Relaxed structures: TaSbO5

In TaSbO5, a fraction x of the Ta atoms was replaced by V. Every composition used one cell of 14 atoms with 2 of these sites, and the atoms and the lattice relaxed.

TaVSb2O10 (Cm), unstable to distortion according to a learned potential, relaxed in PBEsol (VASP):
{"group": "Cm", "cell": {"a": 7.673, "b": 7.529, "c": 6.69, "beta": 106.43}, "sites": [["O", "2a", 0.0008, 0.5, 0.5019], ["O", "2a", 0.1559, 0, 0.1316], ["O", "2a", 0.1581, 0.5, 0.1311], ["O", "2a", 0.3449, 0, 0.8777], ["O", "2a", 0.3451, 0.5, 0.8791], ["O", "2a", 0.497, 0.5, 0.4876], ["O", "4b", 0.0692, 0.2488, 0.7699], ["O", "4b", 0.423, 0.2627, 0.1984], ["Sb", "2a", 0.074, 0, 0.8065], ["Sb", "2a", 0.0805, 0.5, 0.808], ["Ta", "2a", 0.4279, 0, 0.2158], ["V", "2a", 0.4313, 0.5, 0.224]]}

VSbO5 (Pm), relaxed in PBEsol (VASP):
{"group": "Pm", "cell": {"a": 3.81, "b": 3.678, "c": 6.585, "beta": 106.19}, "sites": [["O", "1a", 0.0128, 0, 0.4881], ["O", "1a", 0.3113, 0, 0.1402], ["O", "1a", 0.6914, 0, 0.8835], ["O", "1b", 0.119, 0.5, 0.7476], ["O", "1b", 0.8335, 0.5, 0.1989], ["Sb", "1a", 0.1604, 0, 0.8167], ["V", "1a", 0.8717, 0, 0.225]]}
